Relaxed structures: Mo3Ir

The amount of Ta in Mo3Ir was varied, by putting it in place of one Mo atom in cells of 32, 16 and 8 atoms. In each cell the atoms and the lattice relaxed.

Mo3Ir (Pm-3n), relaxed in rMS-RPBEl (VASP):
{"group": "Pm-3n", "cell": {"a": 4.96}, "sites": [["Ir", "2a", 0, 0, 0], ["Mo", "6c", 0, 0.5, 0.25]]}

Ta substituting for Mo in Mo3Ir (Pm-3n), 4.17% Ta, relaxed in r2SCAN (our DFT code) (doubtful: the cells may differ in a second way, such as a distortion that only some of them made, so their differences needn't come from the stated change):
{"group": "I-4m2", "cell": {"a": 9.946, "c": 9.96}, "sites": [["Ir", "8i", 0, 0.2438, 0.1243], ["Ir", "8i", 0, 0.2439, 0.6245], ["Mo", "2b", 0, 0, 0.5], ["Mo", "2c", 0, 0.5, 0.25], ["Mo", "2d", 0, 0.5, 0.75], ["Mo", "4e", 0, 0, 0.2535], ["Mo", "4f", 0, 0.5, 0.0006], ["Mo", "16j", 0.1248, 0.255, 0.3751], ["Mo", "16j", 0.1249, 0.2555, 0.874], ["Ta", "2a", 0, 0, 0]]}

Ta substituting for Mo in Mo3Ir (Pm-3n), 4.17% Ta, relaxed in PBEsol (our DFT code) (doubtful: the cells may differ in a second way, such as a distortion that only some of them made, so their differences needn't come from the stated change):
{"group": "I-4m2", "cell": {"a": 9.893, "c": 9.905}, "sites": [["Ir", "8i", 0, 0.2459, 0.1243], ["Ir", "8i", 0, 0.2462, 0.6244], ["Mo", "2b", 0, 0, 0.5], ["Mo", "2c", 0, 0.5, 0.25], ["Mo", "2d", 0, 0.5, 0.75], ["Mo", "4e", 0, 0, 0.2534], ["Mo", "4f", 0, 0.5, 0.0007], ["Mo", "16j", 0.1249, 0.2542, 0.874], ["Mo", "16j", 0.1249, 0.2532, 0.3749], ["Ta", "2a", 0, 0, 0]]}

Ta substituting for Mo in Mo3Ir (Pm-3n), 4.17% Ta, relaxed in HSE06 (our DFT code) (doubtful: the cells may differ in a second way, such as a distortion that only some of them made, so their differences needn't come from the stated change):
{"group": "I-4m2", "cell": {"a": 9.905, "c": 9.9}, "sites": [["Ir", "8i", 0, 0.2399, 0.6246], ["Ir", "8i", 0, 0.2409, 0.1248], ["Mo", "2b", 0, 0, 0.5], ["Mo", "2c", 0, 0.5, 0.25], ["Mo", "2d", 0, 0.5, 0.75], ["Mo", "4e", 0, 0, 0.2539], ["Mo", "4f", 0, 0.5, 0.0007], ["Mo", "16j", 0.1247, 0.2578, 0.3755], ["Mo", "16j", 0.125, 0.258, 0.874], ["Ta", "2a", 0, 0, 0]]}

Ta substituting for Mo in Mo3Ir (Pm-3n), 8.33% Ta, relaxed in r2SCAN (our DFT code):
{"group": "I-42m", "cell": {"a": 7.039, "c": 9.984}, "sites": [["Ir", "8i", 0.2476, 0.2476, 0.6228], ["Mo", "2a", 0, 0, 0], ["Mo", "4e", 0, 0, 0.2462], ["Mo", "16j", 0.1228, 0.3726, 0.8734], ["Ta", "2b", 0, 0, 0.5]]}

Ta substituting for Mo in Mo3Ir (Pm-3n), 8.33% Ta, relaxed in PBEsol (our DFT code):
{"group": "I-42m", "cell": {"a": 7.001, "c": 9.929}, "sites": [["Ir", "8i", 0.2479, 0.2479, 0.6235], ["Mo", "2a", 0, 0, 0], ["Mo", "4e", 0, 0, 0.2464], ["Mo", "16j", 0.1227, 0.3725, 0.8737], ["Ta", "2b", 0, 0, 0.5]]}

Ta substituting for Mo in Mo3Ir (Pm-3n), 8.33% Ta, relaxed in HSE06 (our DFT code):
{"group": "I-42m", "cell": {"a": 7.003, "c": 9.94}, "sites": [["Ir", "8i", 0.248, 0.248, 0.6218], ["Mo", "2a", 0, 0, 0], ["Mo", "4e", 0, 0, 0.2456], ["Mo", "16j", 0.123, 0.3728, 0.8729], ["Ta", "2b", 0, 0, 0.5]]}

Ta substituting for Mo in Mo3Ir (Pm-3n), 16.7% Ta, relaxed in r2SCAN (our DFT code):
{"group": "P-4m2", "cell": {"a": 4.985, "c": 5.022}, "sites": [["Ir", "2g", 0, 0.5, 0.238], ["Mo", "1d", 0, 0, 0.5], ["Mo", "4k", 0.2495, 0.5, 0.7413], ["Ta", "1a", 0, 0, 0]]}

Ta substituting for Mo in Mo3Ir (Pm-3n), 16.7% Ta, relaxed in PBEsol (our DFT code):
{"group": "P-4m2", "cell": {"a": 4.959, "c": 4.993}, "sites": [["Ir", "2g", 0, 0.5, 0.2406], ["Mo", "1d", 0, 0, 0.5], ["Mo", "4k", 0.2496, 0.5, 0.7423], ["Ta", "1a", 0, 0, 0]]}

Ta substituting for Mo in Mo3Ir (Pm-3n), 16.7% Ta, relaxed in rMS-RPBEl (VASP):
{"group": "P-4m2", "cell": {"a": 4.978, "c": 5.008}, "sites": [["Ir", "2g", 0, 0.5, 0.24], ["Mo", "1d", 0, 0, 0.5], ["Mo", "4k", 0.2496, 0.5, 0.7423], ["Ta", "1a", 0, 0, 0]]}

Ta substituting for Mo in Mo3Ir (Pm-3n), 16.7% Ta, relaxed in HSE06 (our DFT code):
{"group": "P-4m2", "cell": {"a": 4.962, "c": 5.004}, "sites": [["Ir", "2g", 0, 0.5, 0.2349], ["Mo", "1d", 0, 0, 0.5], ["Mo", "4k", 0.2497, 0.5, 0.7401], ["Ta", "1a", 0, 0, 0]]}
